Al3Sc4N7 (C2/m)

This crystal was modelled from Y3Sc4N7 (C2/m; itself made from ScN by substitution) by replacing Y by Al.

VASP relaxed the cell in PBE, with PBE PAW potentials (N, Al, Sc_sv), a 520 eV cutoff, Gaussian smearing of 0.02 eV. A copy was also relaxed with the machine-learned potential PET-OMAD-S.

Computing times, on virtual CPUs of a shared server
Method | k-points | One run
PBE (VASP) | 8×8×3 | 4.6 min on 2 CPUs
TPSS (VASP) | 8×8×3 | 5.6 min on 6 CPUs
PET-OMAD-S | n/a | under 1 s on 1 CPU
One run is the wall time to compute the 14-atom cell from scratch, at fixed geometry with those k-points, plus any analysis of its bands, orbitals and charges, which differs between methods.

The crystal is monoclinic (C2/m). Its primitive cell in extended XYZ format, in Å:
14
Lattice="-1.5341 -5.0693 -0.0159 1.5341 -5.0693 -0.0159 0 0.9683 9.2508" pbc="T T T"
N 0 -9.325 1.919
N 0 -4.585 4.61
N 0 0.154 7.3
N 0 -6.354 0.645
N 0 -1.75 3.236
N 0 -7.421 5.983
N 0 -2.816 8.574
Sc 0 -0.881 5.287
Sc 0 -6.387 7.922
Sc 0 -2.783 1.297
Sc 0 -8.29 3.932
Al 0 0 0
Al 0 -5.542 2.553
Al 0 -3.628 6.666

Sc has 6 N at 2.16 to 2.26 Å; Al has 6 N at 2.07 to 2.27 Å.

Property | PBE | PET-OMAD-S
Band gap (eV) | 0.64 | n/a
Formation energy (eV/atom) | −1.525 | −1.709
Volume per atom (Å³) | 10.27 | 9.97
Bulk modulus (GPa) | n/a | 219
Harmonic-mean hole mass (m_e) | 0.44 | n/a

In PBE the gap is indirect; the valence edge is mainly N p; the conduction edge is mainly Sc d.

At 0 K, PET-OMAD-S finds no imaginary vibration in a supercell of 56 atoms.